Relaxed structures: TiPt6In

One point defect at a time was put into TiPt6In: Ti vacancy; In vacancy; N interstitial. The perfect cell has 32 atoms. Its lattice was held, and the atoms relaxed.

A neutral Ti vacancy in TiPt6In (P4/mmm), 32-atom cell, relaxed in r2SCAN (VASP):
{"group": "I4/mmm", "cell": {"a": 7.938, "c": 15.891}, "sites": [["In", "4d", 0, 0.5, 0.25], ["In", "4e", 0, 0, 0.2481], ["Pt", "8f", 0.25, 0.25, 0.25], ["Pt", "8h", 0.2491, 0.2491, 0], ["Pt", "16n", 0, 0.2502, 0.1183], ["Pt", "16n", 0, 0.2503, 0.3809], ["Ti", "2b", 0, 0, 0.5], ["Ti", "4c", 0, 0.5, 0]]}

A neutral Ti vacancy in TiPt6In (P4/mmm), 32-atom cell, relaxed in PBEsol (VASP):
{"group": "I4/mmm", "cell": {"a": 7.882, "c": 15.797}, "sites": [["In", "4d", 0, 0.5, 0.25], ["In", "4e", 0, 0, 0.2483], ["Pt", "8f", 0.25, 0.25, 0.25], ["Pt", "8h", 0.2492, 0.2492, 0], ["Pt", "16n", 0, 0.2498, 0.1182], ["Pt", "16n", 0, 0.2505, 0.3809], ["Ti", "2b", 0, 0, 0.5], ["Ti", "4c", 0, 0.5, 0]]}

A neutral In vacancy in TiPt6In (P4/mmm), 32-atom cell, relaxed in r2SCAN (VASP):
{"group": "I4/mmm", "cell": {"a": 7.938, "c": 15.891}, "sites": [["In", "2b", 0, 0, 0.5], ["In", "4c", 0, 0.5, 0], ["Pt", "8f", 0.25, 0.25, 0.25], ["Pt", "8h", 0.2444, 0.2444, 0], ["Pt", "16n", 0, 0.2457, 0.1288], ["Pt", "16n", 0, 0.2507, 0.3694], ["Ti", "4d", 0, 0.5, 0.25], ["Ti", "4e", 0, 0, 0.2481]]}

A neutral In vacancy in TiPt6In (P4/mmm), 32-atom cell, relaxed in PBEsol (VASP):
{"group": "I4/mmm", "cell": {"a": 7.882, "c": 15.797}, "sites": [["In", "2b", 0, 0, 0.5], ["In", "4c", 0, 0.5, 0], ["Pt", "8f", 0.25, 0.25, 0.25], ["Pt", "8h", 0.2439, 0.2439, 0], ["Pt", "16n", 0, 0.2456, 0.1288], ["Pt", "16n", 0, 0.2508, 0.3696], ["Ti", "4d", 0, 0.5, 0.25], ["Ti", "4e", 0, 0, 0.2483]]}

A neutral N interstitial in TiPt6In (P4/mmm), 32-atom cell, relaxed in r2SCAN (VASP):
{"group": "Immm", "cell": {"a": 7.938, "b": 7.938, "c": 15.891}, "sites": [["In", "8m", 0.2484, 0, 0.2516], ["N", "2b", 0, 0.5, 0.5], ["Pt", "4g", 0, 0.247, 0], ["Pt", "4h", 0, 0.2367, 0.5], ["Pt", "4i", 0, 0, 0.1202], ["Pt", "4i", 0, 0, 0.3797], ["Pt", "4j", 0, 0.5, 0.1174], ["Pt", "4j", 0, 0.5, 0.3693], ["Pt", "8l", 0, 0.2481, 0.2487], ["Pt", "16o", 0.2485, 0.2515, 0.1197], ["Ti", "4e", 0.241, 0, 0], ["Ti", "4f", 0.2497, 0.5, 0]]}

A neutral N interstitial in TiPt6In (P4/mmm), 32-atom cell, relaxed in PBEsol (VASP):
{"group": "Immm", "cell": {"a": 7.882, "b": 7.882, "c": 15.797}, "sites": [["In", "8m", 0.2484, 0, 0.2515], ["N", "2b", 0, 0.5, 0.5], ["Pt", "4g", 0, 0.2474, 0], ["Pt", "4h", 0, 0.2372, 0.5], ["Pt", "4i", 0, 0, 0.1201], ["Pt", "4i", 0, 0, 0.3799], ["Pt", "4j", 0, 0.5, 0.1177], ["Pt", "4j", 0, 0.5, 0.3699], ["Pt", "8l", 0, 0.2481, 0.2488], ["Pt", "16o", 0.2485, 0.2516, 0.1198], ["Ti", "4e", 0.2407, 0, 0], ["Ti", "4f", 0.2496, 0.5, 0]]}
